Relaxed structures: MnP

Films of MnP with (001) faces were cut to different thicknesses. Each has the bulk's composition, and bare surfaces. The in-plane lattice was held at the bulk's, and all atoms relaxed.

MnP (Pnma), spin-polarized, relaxed in PBE (VASP):
{"group": "Pnma", "cell": {"a": 5.186, "b": 3.153, "c": 5.842}, "sites": [["Mn", "4c", 0.0041, 0.25, 0.8041], ["P", "4c", 0.1865, 0.25, 0.4304]]}

The (001) surface of MnP (Pnma), 5.8 Å film, spin-polarized, relaxed in PBE (VASP):
8
Lattice="5.1857 0 0 0 3.1527 0 0 0 18.0289" pbc="T T F"
P 4.182 2.365 6.428
Mn 2.696 0.788 7.328
Mn 5.16 0.788 7.823
P 1.517 2.365 8.526
P 3.669 0.788 9.503
Mn 0.025 2.365 10.205
Mn 2.489 2.365 10.701
P 1.004 0.788 11.601

The (001) surface of MnP (Pnma), 8.8 Å film, spin-polarized, relaxed in PBE (VASP):
12
Lattice="5.1857 0 0 0 3.1527 0 0 0 20.9497" pbc="T T F"
P 4.208 2.365 6.465
Mn 2.678 0.788 7.287
Mn 5.174 0.788 7.855
P 1.565 2.365 8.579
P 3.599 0.788 9.452
Mn 5.166 2.365 10.193
Mn 2.573 2.365 10.757
P 1.006 0.788 11.498
P 4.158 2.365 12.371
Mn 2.581 0.788 13.094
Mn 0.085 0.788 13.663
P 1.615 2.365 14.484

The (001) surface of MnP (Pnma), 11.7 Å film, spin-polarized, relaxed in PBE (VASP):
16
Lattice="5.1857 0 0 0 3.1527 0 0 0 23.8706" pbc="T T F"
P 4.206 2.365 6.463
Mn 2.686 0.788 7.292
Mn 5.183 0.788 7.842
P 1.576 2.365 8.575
P 3.604 0.788 9.454
Mn 5.177 2.365 10.173
Mn 2.569 2.365 10.783
P 0.968 0.788 11.536
P 4.218 2.365 12.335
Mn 2.617 0.788 13.088
Mn 0.008 0.788 13.697
P 1.581 2.365 14.417
P 3.609 0.788 15.296
Mn 0.003 2.365 16.029
Mn 2.5 2.365 16.579
P 0.98 0.788 17.408
